Relaxed structures: TaNbP2

Biaxial strain was applied to TaNbP2 in the (001) plane. Positive strain is tensile. Indices refer to the conventional cell of the ordered crystal (Pc). On the tetragonal axes of the simpler crystal in which Nb and Ta aren't told apart, (001) is of the type {001}. The atoms and the rest of the lattice relaxed, so that the only stress is the imposed one.

TaNbP2 (Pc), -3% biaxial strain in the (001) plane, relaxed in PBEsol (VASP):
{"group": "Pc", "cell": {"a": 4.547, "b": 4.547, "c": 6.24, "beta": 111.36}, "sites": [["Nb", "2a", 0.4977, 0.1251, 0.4968], ["P", "2a", 0.0834, 0.1249, 0.6681], ["P", "2a", 0.5847, 0.3749, 0.1681], ["Ta", "2a", 0.9994, 0.3752, 0.9975]]}

TaNbP2 (Pc), -1.5% biaxial strain in the (001) plane, relaxed in PBEsol (VASP):
{"group": "Pc", "cell": {"a": 4.618, "b": 4.618, "c": 6.171, "beta": 111.97}, "sites": [["Nb", "2a", 0.4984, 0.1252, 0.4982], ["P", "2a", 0.0826, 0.1248, 0.6665], ["P", "2a", 0.5839, 0.3749, 0.1665], ["Ta", "2a", 0.0004, 0.3752, 0.9993]]}

TaNbP2 (Pc), +1.5% biaxial strain in the (001) plane, relaxed in PBEsol (VASP):
{"group": "Pc", "cell": {"a": 4.758, "b": 4.758, "c": 6.051, "beta": 113.15}, "sites": [["Nb", "2a", 0.4994, 0.1253, 0.5005], ["P", "2a", 0.0811, 0.1249, 0.6639], ["P", "2a", 0.5828, 0.3749, 0.1639], ["Ta", "2a", 0.0019, 0.3753, 0.0022]]}

TaNbP2 (Pc), +3% biaxial strain in the (001) plane, relaxed in PBEsol (VASP):
{"group": "Pc", "cell": {"a": 4.828, "b": 4.829, "c": 6.004, "beta": 113.71}, "sites": [["Nb", "2a", 0.4999, 0.1253, 0.5015], ["P", "2a", 0.0805, 0.125, 0.6629], ["P", "2a", 0.5824, 0.3751, 0.1629], ["Ta", "2a", 0.0025, 0.3754, 0.0031]]}

TaNbP2 (Pc), +3% biaxial strain in the (001) plane, other dimensions held, relaxed in PBEsol (VASP):
{"group": "Pc", "cell": {"a": 4.828, "b": 4.829, "c": 6.137, "beta": 113.16}, "sites": [["Nb", "2a", 0.4991, 0.1253, 0.5001], ["P", "2a", 0.0812, 0.125, 0.6643], ["P", "2a", 0.5831, 0.3751, 0.1642], ["Ta", "2a", 0.0019, 0.3754, 0.002]]}
